Relaxed structures: ZrSi2

Biaxial strain was applied to ZrSi2 in the (001) plane. Positive strain is tensile. The atoms and the rest of the lattice relaxed, so that the only stress is the imposed one.

ZrSi2 (Fddd), -3% biaxial strain in the (001) plane, relaxed in PBEsol (VASP):
{"group": "Fddd", "origin": 2, "cell": {"a": 4.911, "b": 8.331, "c": 9.02}, "sites": [["Si", "16f", 0.125, 0.2817, 0.125], ["Zr", "8b", 0.125, 0.125, 0.625]]}

ZrSi2 (Fddd), -1.5% biaxial strain in the (001) plane, relaxed in PBEsol (VASP):
{"group": "Fddd", "origin": 2, "cell": {"a": 4.987, "b": 8.459, "c": 8.986}, "sites": [["Si", "16f", 0.125, 0.281, 0.125], ["Zr", "8b", 0.125, 0.125, 0.625]]}

ZrSi2 (Fddd), +1.5% biaxial strain in the (001) plane, relaxed in PBEsol (VASP):
{"group": "Fddd", "origin": 2, "cell": {"a": 5.139, "b": 8.717, "c": 8.9}, "sites": [["Si", "16f", 0.125, 0.2801, 0.125], ["Zr", "8b", 0.125, 0.125, 0.625]]}

ZrSi2 (Fddd), +3% biaxial strain in the (001) plane, relaxed in PBEsol (VASP):
{"group": "Fddd", "origin": 2, "cell": {"a": 5.215, "b": 8.846, "c": 8.85}, "sites": [["Si", "16f", 0.125, 0.2801, 0.125], ["Zr", "8b", 0.125, 0.125, 0.625]]}

ZrSi2 (Fddd), +3% biaxial strain in the (001) plane, other dimensions held, relaxed in PBEsol (VASP):
{"group": "Fddd", "origin": 2, "cell": {"a": 5.215, "b": 8.846, "c": 8.946}, "sites": [["Si", "16f", 0.125, 0.2798, 0.125], ["Zr", "8b", 0.125, 0.125, 0.625]]}
